Hexagonal Mn2CoN from first principles

This crystal was derived from Mn2IrN (P-6m2) by replacing Ir by Co.

The geometry is from r2SCAN (our DFT code, 500 eV cutoff) under symmetry constraints. Single-point runs followed with the hybrid HSE06 (VASP). Values from PBEsol (our DFT code) and the machine-learned potential SevenNet-0 follow a separate relaxation.

Computing times, on virtual CPUs of a shared Intel Xeon server
Method | k-points | One run
r2SCAN (our DFT code) | 17×17×6 | 2.4 min on 1 CPU
r2SCAN (VASP) | 17×17×6 | not given
PBEsol (our DFT code) | 17×17×6 | 95 s on 1 CPU
r2SCAN+rVV10 (our DFT code) | 17×17×6 | 88 s on 1 CPU
HSE06 (VASP) | 9×9×3 | not given
RPA@PBEsol (VASP) | n/a | not given
SevenNet-0 | n/a | under 1 s on 1 CPU
PBEsol+DMFT (w2dynamics) | 28×28×10 | not given
One run is the wall time to compute the 4-atom cell from scratch, at fixed geometry with those k-points, plus any analysis of its bands, orbitals and charges, which differs between methods. The RPA's time for a cell covers about twenty starts of its program, on the primitive cell and several k-meshes, which count as one run. DMFT's k-points and times are for primitive cells, which can have fewer atoms, and one run covers its bands and all the iterations of its loop.

r2SCAN tends to overstate a metal's moments. The formation energy's elemental references include antiferromagnetic fcc Mn. The Fermi velocity is from interpolated bands, which at times puts it 10 to 20% too low. The density of states is a broadened average over interpolated bands, and can be 20% or more from the value at the Fermi level itself. Bulk Mn2CoN was computed with parallel spins. At its relaxed geometry under PBEsol, one antiparallel start ends within 15 meV per magnetic atom, so the true order is left open. That test may not hold for r2SCAN, which finds much larger moments. A review of the runs doubts the formation energy, spin moment per atom, density of states, mean Fermi velocity and volume per atom from r2SCAN (our DFT code) and r2SCAN+rVV10 (our DFT code), as the run may have ended in a false, metastable or unconverged electronic or spin state.

The crystal is hexagonal, P-6m2 (No. 187), with a = 2.582 Å, c = 6.497 Å. Its sites are N 1b (0, 0, 1/2); Mn 2i (2/3, 1/3, 0.309); Co 1a (0, 0, 0).

At 0 K, SevenNet-0 finds it unstable, with imaginary vibration in a supercell of 64 atoms (down to 75i cm⁻¹). The RPA's numerical error is about 5 meV per atom in a crystal with a clear gap and 15 in one without (40 in a magnetic metal), or at times three times that, so it doesn't resolve smaller differences. Its formation energies count from magnetic elements whose own energies can be 0.1 to 0.2 eV per atom off. In RPA@PBEsol (VASP), at the r2SCAN geometry and so with some strain energy, this crystal's formation energy from the elements is −0.129 eV/atom.

Property | r2SCAN | HSE06 | PBEsol | SevenNet-0
Formation energy (eV/atom) | −0.018 | n/a | −0.295 | −0.096
Spin moment per atom (μB) | 0.94 | 1.95 | 0.38 | n/a
Volume per atom (Å³) | 9.38 | n/a | 8.95 | 10.24
Bulk modulus (GPa) | n/a | n/a | n/a | 160
Density of states at E_F (states/eV per atom) | 0.75 | n/a | 1.13 | n/a
Mean Fermi velocity (10⁵ m/s) | 2.4 | n/a | 2.3 | n/a

It has no band gap in r2SCAN, and the states at the Fermi level are mainly Mn d and Co d. The hybrid HSE06 in our DFT code has no result, as its electronic state failed the program's own checks. The hybrid HSEsol in our DFT code has no result, as its electronic state failed the program's own checks. Dynamical mean-field theory (PBEsol+DMFT in w2dynamics; U = 8.1 eV and J = 0.88 eV on Co d; U = 6.8 eV and J = 0.76 eV on Mn d; a static U of 6 eV on N p) describes the paramagnet at 600 K. Such results depend on U and J, and some true Mott insulators stay metals. The paramagnet is a Fermi liquid. It has a mass enhancement of 2.0 and unscreened d moments of up to 0.8 μB.